Monoclinic Ga4Al2N5P from first principles

The starting structure is that of GaN (P6_3mc), with 1/6 of the N replaced by P and 1/3 of the Ga replaced by Al in one ordered arrangement.

How was it computed?
r2SCAN: meta-GGA DFT (VASP), gave the structure
HSE06: hybrid DFT (VASP), at the r2SCAN geometry
PBEsol: plane-wave DFT (VASP), relaxed for itself

Computing times, on virtual CPUs of a shared Intel Xeon server
Method | k-points | One run
r2SCAN (VASP) | 7×7×3 | 3.9 min on 2 CPUs
PBEsol (VASP) | 7×7×3 | 3.3 min on 1 CPU
LAK (VASP) | 7×7×3 | 9.3 min on 1 CPU
mTASK (VASP) | 7×7×3 | 29 min on 1 CPU
r2SCAN0 (VASP) | 4×4×2 | 5.2 min on 16 CPUs
HSE06 (VASP) | 4×4×2 | 5 min on 16 CPUs
One run is the wall time to compute the 12-atom cell from scratch, at fixed geometry with those k-points, plus any analysis of its bands, orbitals and charges, which differs between methods.

The formation energy's elemental references include orthorhombic P. Optical values are for the mean permittivity over polarisations, from direct transitions, broadened by 0.1 eV or more, and lack excitons, local fields and phonons. They have a k-mesh of their own (10×10×4), which can leave them a few per cent off. For HSE06 they come from the transitions of r2SCAN, all moved by the difference between the direct gaps, which can jump by a few tenths of an eV where that gap changes its k-point or its bands. The onset of absorption is not the band gap. In tests on known crystals, it was typically 23% too low in PBEsol and 8% too low in r2SCAN, but 9% too high with the hybrid HSE06.

What does the calculation predict?
Property | Method and value
Band gap (eV) | r2SCAN gives 0.41, HSE06 gives 1.03, PBEsol gives 0.00
Formation energy (eV/atom) | r2SCAN gives −0.751, PBEsol gives −0.666
Volume per atom (Å³) | r2SCAN gives 12.42, PBEsol gives 12.38
Onset of strong absorption (10 per μm), in eV | r2SCAN gives 3.76, HSE06 gives 4.16

In r2SCAN the valence edge is mainly P p; the conduction edge is mainly N s and Ga s. r2SCAN0 typically makes a semiconductor's gap 0.7 eV too wide. The hybrid r2SCAN0 in the program VASP disagrees on the band gap, giving 1.96 eV.

What is known of its stability?
At 0 K, the machine-learned potential SevenNet-l3i5 finds no imaginary vibration in a supercell of 24 atoms.

Where are the atoms?
The crystal is monoclinic, Cm (No. 8), with a = 12.141 Å, b = 3.273 Å, c = 7.769 Å, β = 105.1°. Its sites are N 2a (0.2702, 0, 0.389), 2a (0.9834, 0, 0.346), 2a (0.9274, 0, 0.744), 2a (0.5929, 0, 0.076), 2a (0.3282, 0, 0.019); Al 2a (0.0281, 0, 0.596), 2a (0.4450, 0, 0.888); P 2a (0.6515, 0, 0.682); Ga 2a (0.3945, 0, 0.271), 2a (0.7866, 0, 0.537), 2a (0.7307, 0, 0.975), 2a (0.1116, 0, 0.227).